Relaxed structures: TaNb3Se8

One point defect at a time was put into TaNb3Se8: Se vacancy (site 2 of 8); Se interstitial; Ta interstitial. The perfect cell has 36 atoms. Its lattice was held, and the atoms relaxed.

A neutral Se vacancy (site 2 of 8) in TaNb3Se8 (P3m1), 36-atom cell, relaxed in PBE+D3(BJ) (VASP):
{"group": "P31m", "cell": {"a": 5.932, "c": 24.572}, "sites": [["Nb", "3c", 0, 0.3342, 0.5012], ["Nb", "3c", 0, 0.6656, 0.9977], ["Nb", "3c", 0, 0.6665, 0.7522], ["Se", "1a", 0, 0, 0.2055], ["Se", "1a", 0, 0, 0.6836], ["Se", "1a", 0, 0, 0.8201], ["Se", "2b", "1/3", "2/3", 0.1731], ["Se", "2b", "1/3", "2/3", 0.3185], ["Se", "2b", "1/3", "2/3", 0.6836], ["Se", "2b", "1/3", "2/3", 0.8201], ["Se", "3c", 0, 0.3311, 0.0663], ["Se", "3c", 0, 0.3331, 0.9299], ["Se", "3c", 0, 0.6669, 0.5694], ["Se", "3c", 0, 0.6686, 0.4327], ["Ta", "3c", 0, 0.6119, 0.2454]]}

A neutral Se interstitial in TaNb3Se8 (P3m1), 36-atom cell, relaxed in PBE+D3(BJ) (VASP):
{"group": "P31m", "cell": {"a": 5.932, "c": 24.572}, "sites": [["Nb", "1a", 0, 0, 0.5044], ["Nb", "2b", "1/3", "2/3", 0.5098], ["Nb", "3c", 0, 0.3331, 0.7548], ["Nb", "3c", 0, 0.3333, 0.9962], ["Se", "1a", 0, 0, 0.0643], ["Se", "1a", 0, 0, 0.393], ["Se", "1a", 0, 0, 0.9284], ["Se", "2b", "1/3", "2/3", 0.0643], ["Se", "2b", "1/3", "2/3", 0.9284], ["Se", "3c", 0, 0.326, 0.5763], ["Se", "3c", 0, 0.3826, 0.438], ["Se", "3c", 0, 0.664, 0.3078], ["Se", "3c", 0, 0.6658, 0.1717], ["Se", "3c", 0, 0.666, 0.6865], ["Se", "3c", 0, 0.6664, 0.8224], ["Ta", "3c", 0, 0.3305, 0.2393]]}

A neutral Ta interstitial in TaNb3Se8 (P3m1), 36-atom cell, relaxed in PBE+D3(BJ) (VASP):
{"group": "P31m", "cell": {"a": 5.932, "c": 24.572}, "sites": [["Nb", "1a", 0, 0, 0.4998], ["Nb", "2b", "1/3", "2/3", 0.5016], ["Nb", "3c", 0, 0.3332, 0.9988], ["Nb", "3c", 0, 0.3335, 0.7525], ["Se", "1a", 0, 0, 0.0674], ["Se", "1a", 0, 0, 0.9306], ["Se", "2b", "1/3", "2/3", 0.0671], ["Se", "2b", "1/3", "2/3", 0.9306], ["Se", "3c", 0, 0.3312, 0.5689], ["Se", "3c", 0, 0.3425, 0.4322], ["Se", "3c", 0, 0.6374, 0.3173], ["Se", "3c", 0, 0.6624, 0.1806], ["Se", "3c", 0, 0.6666, 0.6838], ["Se", "3c", 0, 0.6667, 0.8204], ["Ta", "1a", 0, 0, 0.3666], ["Ta", "3c", 0, 0.3204, 0.2491]]}
